Relaxed structures: IrZnIn2

One point defect at a time was put into IrZnIn2: In vacancy; Ir-on-In antisite; Ne interstitial. The perfect cell has 32 atoms. Its lattice was held, and the atoms relaxed.

IrZnIn2 (P63/mmc), relaxed in PBEsol:
{"group": "P6_3/mmc", "cell": {"a": 4.421, "c": 8.57}, "sites": [["In", "4f", "1/3", "2/3", 0.5817], ["Ir", "2c", "1/3", "2/3", 0.25], ["Zn", "2b", 0, 0, 0.25]]}

A neutral In vacancy in IrZnIn2 (P63/mmc), 32-atom cell, relaxed in r2SCAN:
{"group": "P3m1", "cell": {"a": 8.885, "c": 8.609}, "sites": [["In", "1a", 0, 0, 0.8877], ["In", "1b", "1/3", "2/3", 0.0805], ["In", "1b", "1/3", "2/3", 0.4246], ["In", "3d", 0.0043, 0.5022, 0.9144], ["In", "3d", 0.2581, 0.1291, 0.4502], ["In", "3d", 0.3375, 0.1687, 0.0896], ["In", "3d", 0.51, 0.02, 0.5676], ["Ir", "1a", 0, 0, 0.2316], ["Ir", "1b", "1/3", "2/3", 0.7473], ["Ir", "3d", 0.0036, 0.5018, 0.2466], ["Ir", "3d", 0.3424, 0.1712, 0.7558], ["Zn", "1c", "2/3", "1/3", 0.2713], ["Zn", "1c", "2/3", "1/3", 0.7612], ["Zn", "3d", 0.1639, 0.3279, 0.7376], ["Zn", "3d", 0.1677, 0.3353, 0.2429]]}

A neutral In vacancy in IrZnIn2 (P63/mmc), 32-atom cell, relaxed in PBEsol:
{"group": "P3m1", "cell": {"a": 8.842, "c": 8.57}, "sites": [["In", "1a", 0, 0, 0.0813], ["In", "1a", 0, 0, 0.4255], ["In", "1b", "1/3", "2/3", 0.8884], ["In", "3d", 0.0771, 0.5385, 0.4505], ["In", "3d", 0.3276, 0.1638, 0.9142], ["In", "3d", 0.3555, 0.1777, 0.5672], ["In", "3d", 0.5027, 0.0054, 0.0895], ["Ir", "1a", 0, 0, 0.7473], ["Ir", "1b", "1/3", "2/3", 0.2295], ["Ir", "3d", 0.3299, 0.1649, 0.2466], ["Ir", "3d", 0.5046, 0.0092, 0.756], ["Zn", "1c", "2/3", "1/3", 0.2752], ["Zn", "1c", "2/3", "1/3", 0.7654], ["Zn", "3d", 0.1658, 0.3315, 0.2426], ["Zn", "3d", 0.1696, 0.3392, 0.7353]]}

A neutral Ir-on-In antisite in IrZnIn2 (P63/mmc), 32-atom cell, relaxed in r2SCAN:
{"group": "P3m1", "cell": {"a": 8.885, "c": 8.609}, "sites": [["In", "1a", 0, 0, 0.9131], ["In", "1b", "1/3", "2/3", 0.0827], ["In", "1b", "1/3", "2/3", 0.4248], ["In", "3d", 0.0068, 0.5034, 0.9154], ["In", "3d", 0.2892, 0.1446, 0.4318], ["In", "3d", 0.3435, 0.1718, 0.0866], ["In", "3d", 0.5079, 0.0158, 0.5749], ["Ir", "1a", 0, 0, 0.2258], ["Ir", "1a", 0, 0, 0.6073], ["Ir", "1b", "1/3", "2/3", 0.7478], ["Ir", "3d", 0.0011, 0.5006, 0.2521], ["Ir", "3d", 0.3434, 0.1717, 0.7606], ["Zn", "1c", "2/3", "1/3", 0.2716], ["Zn", "1c", "2/3", "1/3", 0.7691], ["Zn", "3d", 0.1614, 0.3229, 0.722], ["Zn", "3d", 0.1677, 0.3353, 0.2426]]}

A neutral Ir-on-In antisite in IrZnIn2 (P63/mmc), 32-atom cell, relaxed in PBEsol:
{"group": "P3m1", "cell": {"a": 8.842, "c": 8.57}, "sites": [["In", "1b", "1/3", "2/3", 0.0833], ["In", "1b", "1/3", "2/3", 0.4254], ["In", "1c", "2/3", "1/3", 0.9136], ["In", "3d", 0.1583, 0.3166, 0.5751], ["In", "3d", 0.1704, 0.3408, 0.9156], ["In", "3d", 0.3226, 0.1613, 0.0861], ["In", "3d", 0.3768, 0.1884, 0.4311], ["Ir", "1b", "1/3", "2/3", 0.748], ["Ir", "1c", "2/3", "1/3", 0.2265], ["Ir", "1c", "2/3", "1/3", 0.607], ["Ir", "3d", 0.1671, 0.3341, 0.2524], ["Ir", "3d", 0.324, 0.162, 0.7604], ["Zn", "1a", 0, 0, 0.2742], ["Zn", "1a", 0, 0, 0.7702], ["Zn", "3d", 0.0019, 0.5009, 0.2426], ["Zn", "3d", 0.5049, 0.0098, 0.7207]]}

A neutral Ne interstitial in IrZnIn2 (P63/mmc), 32-atom cell, relaxed in r2SCAN:
{"group": "P-3m1", "cell": {"a": 8.885, "c": 8.609}, "sites": [["In", "2d", "1/3", "2/3", 0.5867], ["In", "2d", "1/3", "2/3", 0.9195], ["In", "6i", 0.1681, 0.3362, 0.0822], ["In", "6i", 0.1712, 0.3424, 0.4178], ["Ir", "2d", "1/3", "2/3", 0.2506], ["Ir", "6i", 0.1668, 0.3337, 0.7518], ["Ne", "1b", 0, 0, 0.5], ["Zn", "2c", 0, 0, 0.2166], ["Zn", "6i", 0.0009, 0.5005, 0.7522]]}

A neutral Ne interstitial in IrZnIn2 (P63/mmc), 32-atom cell, relaxed in PBEsol:
{"group": "P-3m1", "cell": {"a": 8.842, "c": 8.57}, "sites": [["In", "2d", "1/3", "2/3", 0.0809], ["In", "2d", "1/3", "2/3", 0.414], ["In", "6i", 0.1683, 0.3367, 0.9183], ["In", "6i", 0.1711, 0.3422, 0.5823], ["Ir", "2d", "1/3", "2/3", 0.7496], ["Ir", "6i", 0.1667, 0.3334, 0.2484], ["Ne", "1b", 0, 0, 0.5], ["Zn", "2c", 0, 0, 0.2137], ["Zn", "6i", 0.001, 0.5005, 0.248]]}
